Relaxed structures: Ca2PdIn

In Ca2PdIn, every Pd atom was replaced by Ag, Pt or Au. Each began in the structure of Ca2PdIn, and the atoms and the lattice relaxed within its symmetry.

Ca2PdIn (P4/mmm), relaxed in LDA (GPAW):
{"group": "P4/mmm", "cell": {"a": 3.509, "c": 7.442}, "sites": [["Ca", "2g", 0, 0, 0.2225], ["In", "1d", 0.5, 0.5, 0.5], ["Pd", "1c", 0.5, 0.5, 0]]}

Ca2PdIn (P4/mmm), relaxed in TPSS (VASP):
{"group": "P4/mmm", "cell": {"a": 3.602, "c": 7.649}, "sites": [["Ca", "2g", 0, 0, 0.2232], ["In", "1d", 0.5, 0.5, 0.5], ["Pd", "1c", 0.5, 0.5, 0]]}

Ca2PdIn (P4/mmm), relaxed in OFR2 (VASP):
{"group": "P4/mmm", "cell": {"a": 3.57, "c": 7.574}, "sites": [["Ca", "2g", 0, 0, 0.2233], ["In", "1d", 0.5, 0.5, 0.5], ["Pd", "1c", 0.5, 0.5, 0]]}

Ca2PdIn (P4/mmm), relaxed in HSE06 (our DFT code) (doubtful: the k-mesh, or the interpolation on it, may be too coarse):
{"group": "P4/mmm", "cell": {"a": 3.579, "c": 7.966}, "sites": [["Ca", "2g", 0, 0, 0.2171], ["In", "1d", 0.5, 0.5, 0.5], ["Pd", "1c", 0.5, 0.5, 0]]}

Ca2PdIn (P4/mmm), relaxed in rev-vdW-DF2 (CP2K):
{"group": "P4/mmm", "cell": {"a": 3.602, "c": 7.651}, "sites": [["Ca", "2g", 0, 0, 0.2223], ["In", "1d", 0.5, 0.5, 0.5], ["Pd", "1c", 0.5, 0.5, 0]]}

Ca2AgIn (P4/mmm), relaxed in r2SCAN (our DFT code) (doubtful: the k-mesh, or the interpolation on it, may be too coarse):
{"group": "P4/mmm", "cell": {"a": 3.686, "c": 7.872}, "sites": [["Ag", "1c", 0.5, 0.5, 0], ["Ca", "2g", 0, 0, 0.2368], ["In", "1d", 0.5, 0.5, 0.5]]}

Ca2AgIn (P4/mmm), relaxed in PBEsol (our DFT code):
{"group": "P4/mmm", "cell": {"a": 3.666, "c": 7.676}, "sites": [["Ag", "1c", 0.5, 0.5, 0], ["Ca", "2g", 0, 0, 0.2361], ["In", "1d", 0.5, 0.5, 0.5]]}

Ca2AgIn (P4/mmm), relaxed in LDA (GPAW):
{"group": "P4/mmm", "cell": {"a": 3.582, "c": 7.626}, "sites": [["Ag", "1c", 0.5, 0.5, 0], ["Ca", "2g", 0, 0, 0.235], ["In", "1d", 0.5, 0.5, 0.5]]}

Ca2AgIn (P4/mmm), relaxed in TPSS (VASP):
{"group": "P4/mmm", "cell": {"a": 3.71, "c": 7.775}, "sites": [["Ag", "1c", 0.5, 0.5, 0], ["Ca", "2g", 0, 0, 0.2369], ["In", "1d", 0.5, 0.5, 0.5]]}

Ca2AgIn (P4/mmm), relaxed in OFR2 (VASP):
{"group": "P4/mmm", "cell": {"a": 3.659, "c": 7.747}, "sites": [["Ag", "1c", 0.5, 0.5, 0], ["Ca", "2g", 0, 0, 0.2367], ["In", "1d", 0.5, 0.5, 0.5]]}

Ca2AgIn (P4/mmm), relaxed in HSE06 (our DFT code) (doubtful: the k-mesh, or the interpolation on it, may be too coarse):
{"group": "P4/mmm", "cell": {"a": 3.79, "c": 7.677}, "sites": [["Ag", "1c", 0.5, 0.5, 0], ["Ca", "2g", 0, 0, 0.2438], ["In", "1d", 0.5, 0.5, 0.5]]}

Ca2AgIn (P4/mmm), relaxed in rev-vdW-DF2 (CP2K):
{"group": "P4/mmm", "cell": {"a": 3.696, "c": 7.832}, "sites": [["Ag", "1c", 0.5, 0.5, 0], ["Ca", "2g", 0, 0, 0.2363], ["In", "1d", 0.5, 0.5, 0.5]]}

Ca2PtIn (P4/mmm), relaxed in PBEsol (our DFT code):
{"group": "P4/mmm", "cell": {"a": 3.543, "c": 7.499}, "sites": [["Ca", "2g", 0, 0, 0.2181], ["In", "1d", 0.5, 0.5, 0.5], ["Pt", "1c", 0.5, 0.5, 0]]}

Ca2PtIn (P4/mmm), relaxed in LDA (GPAW):
{"group": "P4/mmm", "cell": {"a": 3.494, "c": 7.411}, "sites": [["Ca", "2g", 0, 0, 0.2184], ["In", "1d", 0.5, 0.5, 0.5], ["Pt", "1c", 0.5, 0.5, 0]]}

Ca2PtIn (P4/mmm), relaxed in TPSS (VASP):
{"group": "P4/mmm", "cell": {"a": 3.581, "c": 7.602}, "sites": [["Ca", "2g", 0, 0, 0.2184], ["In", "1d", 0.5, 0.5, 0.5], ["Pt", "1c", 0.5, 0.5, 0]]}

Ca2PtIn (P4/mmm), relaxed in OFR2 (VASP):
{"group": "P4/mmm", "cell": {"a": 3.55, "c": 7.518}, "sites": [["Ca", "2g", 0, 0, 0.2187], ["In", "1d", 0.5, 0.5, 0.5], ["Pt", "1c", 0.5, 0.5, 0]]}

Ca2PtIn (P4/mmm), relaxed in HSE06 (our DFT code) (doubtful: it relaxed to a cell whose proportions differ from the given one's by over 8%):
{"group": "P4/mmm", "cell": {"a": 3.482, "c": 8.319}, "sites": [["Ca", "2g", 0, 0, 0.2066], ["In", "1d", 0.5, 0.5, 0.5], ["Pt", "1c", 0.5, 0.5, 0]]}

Ca2PtIn (P4/mmm), relaxed in rev-vdW-DF2 (CP2K):
{"group": "P4/mmm", "cell": {"a": 3.58, "c": 7.627}, "sites": [["Ca", "2g", 0, 0, 0.2174], ["In", "1d", 0.5, 0.5, 0.5], ["Pt", "1c", 0.5, 0.5, 0]]}

Ca2AuIn (P4/mmm), relaxed in PBEsol (our DFT code):
{"group": "P4/mmm", "cell": {"a": 3.62, "c": 7.654}, "sites": [["Au", "1c", 0.5, 0.5, 0], ["Ca", "2g", 0, 0, 0.2265], ["In", "1d", 0.5, 0.5, 0.5]]}

Ca2AuIn (P4/mmm), relaxed in LDA (GPAW):
{"group": "P4/mmm", "cell": {"a": 3.562, "c": 7.551}, "sites": [["Au", "1c", 0.5, 0.5, 0], ["Ca", "2g", 0, 0, 0.2275], ["In", "1d", 0.5, 0.5, 0.5]]}

Ca2AuIn (P4/mmm), relaxed in TPSS (VASP):
{"group": "P4/mmm", "cell": {"a": 3.665, "c": 7.75}, "sites": [["Au", "1c", 0.5, 0.5, 0], ["Ca", "2g", 0, 0, 0.2272], ["In", "1d", 0.5, 0.5, 0.5]]}

Ca2AuIn (P4/mmm), relaxed in OFR2 (VASP):
{"group": "P4/mmm", "cell": {"a": 3.605, "c": 7.749}, "sites": [["Au", "1c", 0.5, 0.5, 0], ["Ca", "2g", 0, 0, 0.2266], ["In", "1d", 0.5, 0.5, 0.5]]}

Ca2AuIn (P4/mmm), relaxed in HSE06 (our DFT code) (doubtful: it relaxed to a cell whose proportions differ from the given one's by over 8%):
{"group": "P4/mmm", "cell": {"a": 3.566, "c": 8.353}, "sites": [["Au", "1c", 0.5, 0.5, 0], ["Ca", "2g", 0, 0, 0.2228], ["In", "1d", 0.5, 0.5, 0.5]]}

Ca2AuIn (P4/mmm), relaxed in rev-vdW-DF2 (CP2K):
{"group": "P4/mmm", "cell": {"a": 3.659, "c": 7.747}, "sites": [["Au", "1c", 0.5, 0.5, 0], ["Ca", "2g", 0, 0, 0.2261], ["In", "1d", 0.5, 0.5, 0.5]]}
